InB7P5As3 (Cm)

This crystal was derived from InGa7P5As3 (Cm; itself made from GaP by substitution) by replacing Ga by B.

Structure relaxed by PBE in the program VASP. Relaxed separately: the machine-learned potential PET-OMAD-S.

Computing times, on virtual CPUs of a shared server
Method | k-points | One run
PBE (VASP) | 8×5×8 | 3.4 min on 6 CPUs
PET-OMAD-S | n/a | under 1 s on 1 CPU
One run is the wall time to compute the 16-atom cell from scratch, at fixed geometry with those k-points, plus any analysis of its bands, orbitals and charges, which differs between methods.

The density of states is a broadened average over interpolated bands, and can be 20% or more from the value at the Fermi level itself. The formation energy's elemental references include orthorhombic P.

Property | Method and value
Formation energy (eV/atom) | PBE gives −0.075, PET-OMAD-S gives −0.105
Volume per atom (Å³) | PBE gives 14.10, PET-OMAD-S gives 13.75
Bulk modulus (GPa) | PET-OMAD-S gives 129
Density of states within 0.4 eV of E_F (states/eV per atom) | PBE gives 0.06

It has no band gap in PBE.

At 0 K, PET-OMAD-S finds no imaginary vibration in a supercell of 32 atoms.

The crystal is monoclinic (Cm). Its primitive cell in POSCAR format:
InB7P5As3
1.0
3.3698 0 0
0 5.9521 -0.0156
-1.6849 -1.0212 11.2498
P B As In
5 7 3 1
Direct
0.5856 0.4899 0.1712
0.0797 0.0702 0.1595
0.7366 0.9106 0.4731
0.3486 0.7818 0.6971
0.4632 0.1566 0.9265
0.9936 0.0166 0.9873
0.4975 0.4817 0.9951
0.1174 0.3699 0.2349
0.7527 0.2447 0.5055
0.3758 0.1181 0.7515
0.2606 0.7561 0.5212
0.8767 0.6356 0.7535
0.9695 0.6572 0.9391
0.2181 0.4031 0.4362
0.8454 0.2872 0.6908
0.6288 0.8707 0.2576